Relaxed structures: MgTaPd6

In MgTaPd6, every Pd atom was replaced by Co, Ag, Pt or Au. Each began in the structure of MgTaPd6, and the atoms and the lattice relaxed within its symmetry.

MgTaPd6 (P4/mmm), relaxed in PBEsol (our DFT code):
{"group": "P4/mmm", "cell": {"a": 3.918, "c": 7.769}, "sites": [["Mg", "1a", 0, 0, 0], ["Pd", "1c", 0.5, 0.5, 0], ["Pd", "1d", 0.5, 0.5, 0.5], ["Pd", "4i", 0, 0.5, 0.2568], ["Ta", "1b", 0, 0, 0.5]]}

MgTaPd6 (P4/mmm), relaxed in BLYP (VASP):
{"group": "P4/mmm", "cell": {"a": 4.044, "c": 8.05}, "sites": [["Mg", "1a", 0, 0, 0], ["Pd", "1c", 0.5, 0.5, 0], ["Pd", "1d", 0.5, 0.5, 0.5], ["Pd", "4i", 0, 0.5, 0.2587], ["Ta", "1b", 0, 0, 0.5]]}

MgTaPd6 (P4/mmm), relaxed in OFR2 (VASP):
{"group": "P4/mmm", "cell": {"a": 3.922, "c": 7.768}, "sites": [["Mg", "1a", 0, 0, 0], ["Pd", "1c", 0.5, 0.5, 0], ["Pd", "1d", 0.5, 0.5, 0.5], ["Pd", "4i", 0, 0.5, 0.2564], ["Ta", "1b", 0, 0, 0.5]]}

MgTaPd6 (P4/mmm), relaxed in HISS (our DFT code):
{"group": "P4/mmm", "cell": {"a": 3.928, "c": 7.858}, "sites": [["Mg", "1a", 0, 0, 0], ["Pd", "1c", 0.5, 0.5, 0], ["Pd", "1d", 0.5, 0.5, 0.5], ["Pd", "4i", 0, 0.5, 0.26], ["Ta", "1b", 0, 0, 0.5]]}

MgTaPd6 (P4/mmm), relaxed in HSE06 (our DFT code):
{"group": "P4/mmm", "cell": {"a": 3.934, "c": 7.861}, "sites": [["Mg", "1a", 0, 0, 0], ["Pd", "1c", 0.5, 0.5, 0], ["Pd", "1d", 0.5, 0.5, 0.5], ["Pd", "4i", 0, 0.5, 0.2594], ["Ta", "1b", 0, 0, 0.5]]}

MgTaPd6 (P4/mmm), relaxed in rev-vdW-DF2 (CP2K):
{"group": "P4/mmm", "cell": {"a": 3.961, "c": 7.868}, "sites": [["Mg", "1a", 0, 0, 0], ["Pd", "1c", 0.5, 0.5, 0], ["Pd", "1d", 0.5, 0.5, 0.5], ["Pd", "4i", 0, 0.5, 0.2581], ["Ta", "1b", 0, 0, 0.5]]}

MgTaCo6 (P4/mmm), spin-polarized, relaxed in BLYP (VASP):
{"group": "P4/mmm", "cell": {"a": 3.742, "c": 7.244}, "sites": [["Co", "1c", 0.5, 0.5, 0], ["Co", "1d", 0.5, 0.5, 0.5], ["Co", "4i", 0, 0.5, 0.2487], ["Mg", "1a", 0, 0, 0], ["Ta", "1b", 0, 0, 0.5]]}

MgTaCo6 (P4/mmm), spin-polarized, relaxed in r2SCAN (our DFT code):
{"group": "P4/mmm", "cell": {"a": 3.595, "c": 7.474}, "sites": [["Co", "1c", 0.5, 0.5, 0], ["Co", "1d", 0.5, 0.5, 0.5], ["Co", "4i", 0, 0.5, 0.2505], ["Mg", "1a", 0, 0, 0], ["Ta", "1b", 0, 0, 0.5]]}

MgTaCo6 (P4/mmm), spin-polarized, relaxed in HSE06 (our DFT code):
{"group": "P4/mmm", "cell": {"a": 3.652, "c": 7.629}, "sites": [["Co", "1c", 0.5, 0.5, 0], ["Co", "1d", 0.5, 0.5, 0.5], ["Co", "4i", 0, 0.5, 0.2507], ["Mg", "1a", 0, 0, 0], ["Ta", "1b", 0, 0, 0.5]]}

MgTaAg6 (P4/mmm), relaxed in BLYP (VASP):
{"group": "P4/mmm", "cell": {"a": 4.242, "c": 8.535}, "sites": [["Ag", "1c", 0.5, 0.5, 0], ["Ag", "1d", 0.5, 0.5, 0.5], ["Ag", "4i", 0, 0.5, 0.2543], ["Mg", "1a", 0, 0, 0], ["Ta", "1b", 0, 0, 0.5]]}

MgTaAg6 (P4/mmm), relaxed in r2SCAN (our DFT code):
{"group": "P4/mmm", "cell": {"a": 4.091, "c": 8.375}, "sites": [["Ag", "1c", 0.5, 0.5, 0], ["Ag", "1d", 0.5, 0.5, 0.5], ["Ag", "4i", 0, 0.5, 0.2534], ["Mg", "1a", 0, 0, 0], ["Ta", "1b", 0, 0, 0.5]]}

MgTaAg6 (P4/mmm), relaxed in HSE06 (our DFT code):
{"group": "P4/mmm", "cell": {"a": 4.118, "c": 8.411}, "sites": [["Ag", "1c", 0.5, 0.5, 0], ["Ag", "1d", 0.5, 0.5, 0.5], ["Ag", "4i", 0, 0.5, 0.2548], ["Mg", "1a", 0, 0, 0], ["Ta", "1b", 0, 0, 0.5]]}

MgTaPt6 (P4/mmm), relaxed in BLYP (VASP):
{"group": "P4/mmm", "cell": {"a": 4.071, "c": 8.038}, "sites": [["Mg", "1a", 0, 0, 0], ["Pt", "1c", 0.5, 0.5, 0], ["Pt", "1d", 0.5, 0.5, 0.5], ["Pt", "4i", 0, 0.5, 0.256], ["Ta", "1b", 0, 0, 0.5]]}

MgTaPt6 (P4/mmm), relaxed in r2SCAN (our DFT code):
{"group": "P4/mmm", "cell": {"a": 3.961, "c": 7.842}, "sites": [["Mg", "1a", 0, 0, 0], ["Pt", "1c", 0.5, 0.5, 0], ["Pt", "1d", 0.5, 0.5, 0.5], ["Pt", "4i", 0, 0.5, 0.255], ["Ta", "1b", 0, 0, 0.5]]}

MgTaPt6 (P4/mmm), relaxed in HSE06 (our DFT code):
{"group": "P4/mmm", "cell": {"a": 3.956, "c": 7.806}, "sites": [["Mg", "1a", 0, 0, 0], ["Pt", "1c", 0.5, 0.5, 0], ["Pt", "1d", 0.5, 0.5, 0.5], ["Pt", "4i", 0, 0.5, 0.2554], ["Ta", "1b", 0, 0, 0.5]]}

MgTaAu6 (P4/mmm), relaxed in BLYP (VASP):
{"group": "P4/mmm", "cell": {"a": 4.232, "c": 8.621}, "sites": [["Au", "1c", 0.5, 0.5, 0], ["Au", "1d", 0.5, 0.5, 0.5], ["Au", "4i", 0, 0.5, 0.2567], ["Mg", "1a", 0, 0, 0], ["Ta", "1b", 0, 0, 0.5]]}

MgTaAu6 (P4/mmm), relaxed in OFR2 (VASP):
{"group": "P4/mmm", "cell": {"a": 4.075, "c": 8.296}, "sites": [["Au", "1c", 0.5, 0.5, 0], ["Au", "1d", 0.5, 0.5, 0.5], ["Au", "4i", 0, 0.5, 0.2543], ["Mg", "1a", 0, 0, 0], ["Ta", "1b", 0, 0, 0.5]]}

MgTaAu6 (P4/mmm), relaxed in HISS (our DFT code):
{"group": "P4/mmm", "cell": {"a": 4.062, "c": 8.488}, "sites": [["Au", "1c", 0.5, 0.5, 0], ["Au", "1d", 0.5, 0.5, 0.5], ["Au", "4i", 0, 0.5, 0.2553], ["Mg", "1a", 0, 0, 0], ["Ta", "1b", 0, 0, 0.5]]}

MgTaAu6 (P4/mmm), relaxed in HSE06 (our DFT code):
{"group": "P4/mmm", "cell": {"a": 4.089, "c": 8.412}, "sites": [["Au", "1c", 0.5, 0.5, 0], ["Au", "1d", 0.5, 0.5, 0.5], ["Au", "4i", 0, 0.5, 0.2552], ["Mg", "1a", 0, 0, 0], ["Ta", "1b", 0, 0, 0.5]]}

MgTaAu6 (P4/mmm), relaxed in rev-vdW-DF2 (CP2K):
{"group": "P4/mmm", "cell": {"a": 4.114, "c": 8.34}, "sites": [["Au", "1c", 0.5, 0.5, 0], ["Au", "1d", 0.5, 0.5, 0.5], ["Au", "4i", 0, 0.5, 0.2561], ["Mg", "1a", 0, 0, 0], ["Ta", "1b", 0, 0, 0.5]]}

MgTaAg6 (P4/mmm), held on the lattice of MgTaPd6, relaxed in PBEsol (our DFT code):
{"group": "P4/mmm", "cell": {"a": 3.918, "c": 7.769}, "sites": [["Ag", "1c", 0.5, 0.5, 0], ["Ag", "1d", 0.5, 0.5, 0.5], ["Ag", "4i", 0, 0.5, 0.2479], ["Mg", "1a", 0, 0, 0], ["Ta", "1b", 0, 0, 0.5]]}

MgTaAg6 (P4/mmm), held on the lattice of MgTaPd6, relaxed in BLYP (VASP):
{"group": "P4/mmm", "cell": {"a": 4.044, "c": 8.05}, "sites": [["Ag", "1c", 0.5, 0.5, 0], ["Ag", "1d", 0.5, 0.5, 0.5], ["Ag", "4i", 0, 0.5, 0.2475], ["Mg", "1a", 0, 0, 0], ["Ta", "1b", 0, 0, 0.5]]}

MgTaAg6 (P4/mmm), held on the lattice of MgTaPd6, relaxed in r2SCAN (our DFT code):
{"group": "P4/mmm", "cell": {"a": 3.941, "c": 7.825}, "sites": [["Ag", "1c", 0.5, 0.5, 0], ["Ag", "1d", 0.5, 0.5, 0.5], ["Ag", "4i", 0, 0.5, 0.2475], ["Mg", "1a", 0, 0, 0], ["Ta", "1b", 0, 0, 0.5]]}

MgTaAg6 (P4/mmm), held on the lattice of MgTaPd6, relaxed in HSE06 (our DFT code):
{"group": "P4/mmm", "cell": {"a": 3.935, "c": 7.858}, "sites": [["Ag", "1c", 0.5, 0.5, 0], ["Ag", "1d", 0.5, 0.5, 0.5], ["Ag", "4i", 0, 0.5, 0.2477], ["Mg", "1a", 0, 0, 0], ["Ta", "1b", 0, 0, 0.5]]}
